Monoclinic LaCu2InO4 from first principles

The starting structure is that of LaCuO2 (R-3m), with half of the La replaced by In in one ordered arrangement.

Structure relaxed by PBE in our DFT code. Also run on that structure: the hybrid HSE06 (VASP). Relaxed separately: the machine-learned potential SevenNet-l3i5 and r2SCAN (our DFT code).

Computing times, on virtual CPUs of a shared Intel Xeon (Granite Rapids) server
Method | k-points | One run
PBE (our DFT code) | 7×7×4 | 57 s on 1 CPU
r2SCAN (our DFT code) | 7×7×4 | 47 s on 1 CPU
HSE06 (VASP) | 4×4×2 | not given
SevenNet-l3i5 | n/a | under 1 s on 1 CPU
One run is the wall time to compute the 8-atom cell from scratch, at fixed geometry with those k-points, plus any analysis of its bands, orbitals and charges, which differs between methods.

Property | Method and value
Band gap (eV) | PBE gives 1.08, HSE06 gives 2.34, r2SCAN gives 1.48
Formation energy (eV/atom) | PBE gives −1.658, SevenNet-l3i5 gives −1.704, r2SCAN gives −1.850
Volume per atom (Å³) | PBE gives 16.38, SevenNet-l3i5 gives 16.23, r2SCAN gives 15.90
Bulk modulus (GPa) | PBE gives 105, SevenNet-l3i5 gives 103, r2SCAN gives 119
Harmonic-mean electron mass (m_e) | PBE gives 0.520, r2SCAN gives 0.533
Shear modulus (GPa) | PBE gives 26, SevenNet-l3i5 gives 26, r2SCAN gives 27
Debye temperature from elasticity (K) | PBE gives 285, SevenNet-l3i5 gives 285, r2SCAN gives 290

In PBE the gap is indirect; the valence edge is mainly Cu d and O p.

At 0 K, PBE finds no imaginary vibration at the zone centre.

The crystal is monoclinic (C2/m). Its primitive cell in extended XYZ format, in Å:
8
Lattice="5.8443 -1.8216 0.0856 5.8443 1.8216 0.0856 -1.2135 0 6.1372" pbc="T T T"
O 6.101 0 4.238
O 4.374 0 2.07
O 0.791 0 1.375
O 9.684 0 4.934
Cu 7.901 0 4.513
Cu 2.574 0 1.796
In -0.607 0 3.069
La 5.844 0 0.086

La has 6 O at 2.42 to 2.47 Å; In has 6 O at 2.20 to 2.29 Å.